Relaxed structures: CdZnSSe

Superlattices of CdZnSSe and CdMgSSe were built with (0001) interfaces. Each has n planes of Zn and then n of Mg, and n was varied. Indices refer to the conventional cell of the ordered crystal (P3m1). Each stands free: its atoms and lattice relaxed, so the two kinds of layer share one in-plane lattice. The two pure crystals are given unstrained, in the same structure.

Cd2MgZnS2Se2 (P3m1), 2 + 2 superlattice, relaxed in PBEsol (VASP):
{"group": "P3m1", "cell": {"a": 4.105, "c": 26.84}, "sites": [["Cd", "1c", "2/3", "1/3", 0.2517], ["Cd", "1c", "2/3", "1/3", 0.5067], ["Cd", "1c", "2/3", "1/3", 0.7517], ["Cd", "1c", "2/3", "1/3", 0.9968], ["Mg", "1a", 0, 0, 0.1202], ["Mg", "1a", 0, 0, 0.3751], ["S", "1a", 0, 0, 0.0293], ["S", "1a", 0, 0, 0.2841], ["S", "1a", 0, 0, 0.5387], ["S", "1a", 0, 0, 0.7838], ["Se", "1c", "2/3", "1/3", 0.1539], ["Se", "1c", "2/3", "1/3", 0.4088], ["Se", "1c", "2/3", "1/3", 0.6535], ["Se", "1c", "2/3", "1/3", 0.8986], ["Zn", "1a", 0, 0, 0.6252], ["Zn", "1a", 0, 0, 0.8703]]}

Cd2MgZnS2Se2 (P3m1), 3 + 3 superlattice, relaxed in PBEsol (VASP):
{"group": "P3m1", "cell": {"a": 4.106, "c": 40.252}, "sites": [["Cd", "1c", "2/3", "1/3", 0.1662], ["Cd", "1c", "2/3", "1/3", 0.336], ["Cd", "1c", "2/3", "1/3", 0.506], ["Cd", "1c", "2/3", "1/3", 0.6694], ["Cd", "1c", "2/3", "1/3", 0.8329], ["Cd", "1c", "2/3", "1/3", 0.9963], ["Mg", "1a", 0, 0, 0.0786], ["Mg", "1a", 0, 0, 0.2484], ["Mg", "1a", 0, 0, 0.4183], ["S", "1a", 0, 0, 0.018], ["S", "1a", 0, 0, 0.1878], ["S", "1a", 0, 0, 0.3577], ["S", "1a", 0, 0, 0.5273], ["S", "1a", 0, 0, 0.6908], ["S", "1a", 0, 0, 0.8543], ["Se", "1c", "2/3", "1/3", 0.101], ["Se", "1c", "2/3", "1/3", 0.2708], ["Se", "1c", "2/3", "1/3", 0.4407], ["Se", "1c", "2/3", "1/3", 0.6039], ["Se", "1c", "2/3", "1/3", 0.7674], ["Se", "1c", "2/3", "1/3", 0.9308], ["Zn", "1a", 0, 0, 0.585], ["Zn", "1a", 0, 0, 0.7485], ["Zn", "1a", 0, 0, 0.912]]}
